Relaxed structures: TaNbAsP

In TaNbAsP, every Nb atom was replaced by V or Mo. Each began in the structure of TaNbAsP, and the atoms and the lattice relaxed within its symmetry.

TaNbAsP (Imm2), relaxed in r2SCAN-L (VASP):
{"group": "Imm2", "cell": {"a": 3.372, "b": 3.423, "c": 11.626}, "sites": [["As", "2a", 0, 0, 0.0832], ["Nb", "2a", 0, 0, 0.4954], ["P", "2b", 0, 0.5, 0.8322], ["Ta", "2b", 0, 0.5, 0.2544]]}

TaNbAsP (Imm2), relaxed in rSCAN (VASP):
{"group": "Imm2", "cell": {"a": 3.361, "b": 3.412, "c": 11.57}, "sites": [["As", "2a", 0, 0, 0.0831], ["Nb", "2a", 0, 0, 0.4956], ["P", "2b", 0, 0.5, 0.8323], ["Ta", "2b", 0, 0.5, 0.2543]]}

TaVAsP (Imm2), relaxed in r2SCAN (our DFT code):
{"group": "Imm2", "cell": {"a": 3.258, "b": 3.359, "c": 11.189}, "sites": [["As", "2b", 0, 0.5, 0.0763], ["P", "2a", 0, 0, 0.8389], ["Ta", "2a", 0, 0, 0.2539], ["V", "2b", 0, 0.5, 0.4962]]}

TaVAsP (Imm2), relaxed in PBEsol (our DFT code):
{"group": "Imm2", "cell": {"a": 3.24, "b": 3.347, "c": 11.054}, "sites": [["As", "2b", 0, 0.5, 0.0756], ["P", "2a", 0, 0, 0.8389], ["Ta", "2a", 0, 0, 0.2541], ["V", "2b", 0, 0.5, 0.4966]]}

TaVAsP (Imm2), relaxed in LDA (GPAW):
{"group": "Imm2", "cell": {"a": 3.219, "b": 3.325, "c": 11.003}, "sites": [["As", "2a", 0, 0, 0.0756], ["P", "2b", 0, 0.5, 0.839], ["Ta", "2b", 0, 0.5, 0.254], ["V", "2a", 0, 0, 0.4966]]}

TaVAsP (Imm2), relaxed in rSCAN (VASP):
{"group": "Imm2", "cell": {"a": 3.255, "b": 3.36, "c": 11.175}, "sites": [["As", "2a", 0, 0, 0.0762], ["P", "2b", 0, 0.5, 0.839], ["Ta", "2b", 0, 0.5, 0.2539], ["V", "2a", 0, 0, 0.4962]]}

TaMoAsP (Imm2), relaxed in LDA (GPAW):
{"group": "Imm2", "cell": {"a": 3.272, "b": 3.34, "c": 11.217}, "sites": [["As", "2b", 0, 0.5, 0.0799], ["Mo", "2b", 0, 0.5, 0.4955], ["P", "2a", 0, 0, 0.8339], ["Ta", "2a", 0, 0, 0.256]]}

TaMoAsP (Imm2), relaxed in r2SCAN-L (VASP):
{"group": "Imm2", "cell": {"a": 3.321, "b": 3.384, "c": 11.445}, "sites": [["As", "2b", 0, 0.5, 0.08], ["Mo", "2b", 0, 0.5, 0.4954], ["P", "2a", 0, 0, 0.8339], ["Ta", "2a", 0, 0, 0.256]]}

TaMoAsP (Imm2), relaxed in rSCAN (VASP):
{"group": "Imm2", "cell": {"a": 3.307, "b": 3.373, "c": 11.385}, "sites": [["As", "2a", 0, 0, 0.0798], ["Mo", "2a", 0, 0, 0.4955], ["P", "2b", 0, 0.5, 0.834], ["Ta", "2b", 0, 0.5, 0.2559]]}

TaMoAsP (Imm2), held on the lattice of TaNbAsP, relaxed in r2SCAN (our DFT code):
{"group": "Imm2", "cell": {"a": 3.365, "b": 3.413, "c": 11.588}, "sites": [["As", "2b", 0, 0.5, 0.0798], ["Mo", "2b", 0, 0.5, 0.495], ["P", "2a", 0, 0, 0.8342], ["Ta", "2a", 0, 0, 0.2562]]}

TaMoAsP (Imm2), held on the lattice of TaNbAsP, relaxed in PBEsol (our DFT code):
{"group": "Imm2", "cell": {"a": 3.346, "b": 3.401, "c": 11.438}, "sites": [["As", "2a", 0, 0, 0.0796], ["Mo", "2a", 0, 0, 0.4951], ["P", "2b", 0, 0.5, 0.8341], ["Ta", "2b", 0, 0.5, 0.2565]]}

TaMoAsP (Imm2), held on the lattice of TaNbAsP, relaxed in LDA (GPAW):
{"group": "Imm2", "cell": {"a": 3.326, "b": 3.379, "c": 11.371}, "sites": [["As", "2b", 0, 0.5, 0.0798], ["Mo", "2b", 0, 0.5, 0.4951], ["P", "2a", 0, 0, 0.834], ["Ta", "2a", 0, 0, 0.2564]]}

TaMoAsP (Imm2), held on the lattice of TaNbAsP, relaxed in rSCAN (VASP):
{"group": "Imm2", "cell": {"a": 3.361, "b": 3.412, "c": 11.57}, "sites": [["As", "2a", 0, 0, 0.0798], ["Mo", "2a", 0, 0, 0.4951], ["P", "2b", 0, 0.5, 0.8342], ["Ta", "2b", 0, 0.5, 0.2562]]}
